Hexagonal W5MoN6 from first principles

The starting structure is that of WN (P-6m2), with 1/6 of the W replaced by Mo in one ordered arrangement.

Structure relaxed by r2SCAN in our DFT code. Also run on that structure: the hybrid HSE06 (VASP). Relaxed separately: PBEsol (our DFT code) and the machine-learned potential PET-OMat-S.

Computing times, on virtual CPUs of a shared Intel Xeon server
Method | k-points | One run
r2SCAN (our DFT code) | 7×7×6 | 52 s on 1 CPU
PBEsol (our DFT code) | 7×7×6 | 63 s on 1 CPU
SCAN (GPAW) | 7×7×6 | not given
HSE06 (VASP) | 6×6×6 | not given
PET-OMat-S | n/a | under 1 s on 1 CPU
PBEsol+DMFT (w2dynamics) | 10×10×8 | not given
One run is the wall time to compute the 12-atom cell from scratch, at fixed geometry with those k-points, plus any analysis of its bands, orbitals and charges, which differs between methods. HSE06 (VASP) takes its exact exchange from every second k-point along each axis. DMFT's k-points and times are for primitive cells, which can have fewer atoms, and one run covers its bands and all the iterations of its loop.

HSE06 tends to make a metal's bands too wide and its moments too large, so a GGA is often nearer to measurement. The density of states is a broadened average over interpolated bands, and can be 20% or more from the value at the Fermi level itself.

Property | Method and value
Formation energy (eV/atom) | r2SCAN gives −0.207, PBEsol gives −0.324, PET-OMat-S gives −0.245
Volume per atom (Å³) | r2SCAN gives 10.17, PBEsol gives 10.04, PET-OMat-S gives 10.33
Bulk modulus (GPa) | PET-OMat-S gives 358
Density of states within 0.4 eV of E_F (states/eV per atom) | r2SCAN gives 0.52, HSE06 gives 0.38, PBEsol gives 0.53

It has no band gap in r2SCAN, and the states at the Fermi level are mainly W d and Mo d. It has none in HSE06 either. BEEF-vdW in the program VASP disagrees on the formation energy, giving −0.041 eV/atom. Dynamical mean-field theory (PBEsol+DMFT in w2dynamics; U = 3.7 eV and J = 0.53 eV on Mo d; a static U of 6 eV on N p) describes the paramagnet at 600 K. Such results depend on U and J, and some true Mott insulators stay metals. The paramagnet is a Fermi liquid. It has a mass enhancement of 1.0 and no large unscreened d moment.

At 0 K, PBEsol finds it unstable, with imaginary vibration at the zone centre (down to 139i cm⁻¹).

The crystal is hexagonal (P-62m). Its primitive cell in POSCAR format:
W5MoN6
1.0
4.9363 0 0
-2.4681 4.2749 0
0 0 5.7821
N Mo W
6 1 5
Direct
0.6632 0 0.2545
0.6632 0 0.7455
0.3368 0.3368 0.2545
0.3368 0.3368 0.7455
0 0.6632 0.2545
0 0.6632 0.7455
0 0 0
0.3333 0.6667 0.5
0.3333 0.6667 0
0 0 0.5
0.6667 0.3333 0.5
0.6667 0.3333 0